Relaxed structures: CsBiSe2

In CsBiSe2, every Se atom was replaced by S or Te. Each began in the structure of CsBiSe2, and the atoms and the lattice relaxed within its symmetry.

CsBiSe2 (R3m), relaxed in PBEsol (our DFT code):
{"group": "R3m", "cell": {"a": 4.284, "c": 24.958}, "sites": [["Bi", "3a", 0, 0, 0.1683], ["Cs", "3a", 0, 0, 0.0001], ["Se", "3a", 0, 0, 0.5666], ["Se", "3a", 0, 0, 0.7697]]}

CsBiSe2 (R3m), relaxed in LDA (VASP):
{"group": "R3m", "cell": {"a": 4.245, "c": 24.712}, "sites": [["Bi", "3a", 0, 0, 0.1682], ["Cs", "3a", 0, 0, 0.0001], ["Se", "3a", 0, 0, 0.5673], ["Se", "3a", 0, 0, 0.7689]]}

CsBiSe2 (R3m), relaxed in HSE06 (our DFT code):
{"group": "R3m", "cell": {"a": 4.324, "c": 25.326}, "sites": [["Bi", "3a", 0, 0, 0.1683], ["Cs", "3a", 0, 0, 0], ["Se", "3a", 0, 0, 0.5652], ["Se", "3a", 0, 0, 0.7712]]}

CsBiS2 (R3m), relaxed in LDA (VASP):
{"group": "R3m", "cell": {"a": 4.095, "c": 23.845}, "sites": [["Bi", "3a", 0, 0, 0.8318], ["Cs", "3a", 0, 0, 0], ["S", "3a", 0, 0, 0.2302], ["S", "3a", 0, 0, 0.4334]]}

CsBiTe2 (R3m), relaxed in PBEsol (our DFT code):
{"group": "R3m", "cell": {"a": 4.553, "c": 26.52}, "sites": [["Bi", "3a", 0, 0, 0.8319], ["Cs", "3a", 0, 0, 0.9995], ["Te", "3a", 0, 0, 0.2305], ["Te", "3a", 0, 0, 0.4335]]}

CsBiTe2 (R3m), relaxed in LDA (VASP):
{"group": "R3m", "cell": {"a": 4.514, "c": 26.236}, "sites": [["Bi", "3a", 0, 0, 0.8318], ["Cs", "3a", 0, 0, 0.9995], ["Te", "3a", 0, 0, 0.2314], ["Te", "3a", 0, 0, 0.4327]]}

CsBiS2 (R3m), held on the lattice of CsBiSe2, relaxed in PBEsol (our DFT code):
{"group": "R3m", "cell": {"a": 4.284, "c": 24.958}, "sites": [["Bi", "3a", 0, 0, 0.8316], ["Cs", "3a", 0, 0, 0.0011], ["S", "3a", 0, 0, 0.226], ["S", "3a", 0, 0, 0.4368]]}

CsBiS2 (R3m), held on the lattice of CsBiSe2, relaxed in LDA (VASP):
{"group": "R3m", "cell": {"a": 4.245, "c": 24.712}, "sites": [["Bi", "3a", 0, 0, 0.8316], ["Cs", "3a", 0, 0, 0.0008], ["S", "3a", 0, 0, 0.2269], ["S", "3a", 0, 0, 0.4361]]}

CsBiS2 (R3m), held on the lattice of CsBiSe2, relaxed in r2SCAN (VASP):
{"group": "R3m", "cell": {"a": 4.331, "c": 25.393}, "sites": [["Bi", "3a", 0, 0, 0.8317], ["Cs", "3a", 0, 0, 0.0009], ["S", "3a", 0, 0, 0.2251], ["S", "3a", 0, 0, 0.4377]]}

CsBiS2 (R3m), held on the lattice of CsBiSe2, relaxed in HSE06 (our DFT code):
{"group": "R3m", "cell": {"a": 4.324, "c": 25.333}, "sites": [["Bi", "3a", 0, 0, 0.1684], ["Cs", "3a", 0, 0, 0.9986], ["S", "3a", 0, 0, 0.5619], ["S", "3a", 0, 0, 0.7756]]}
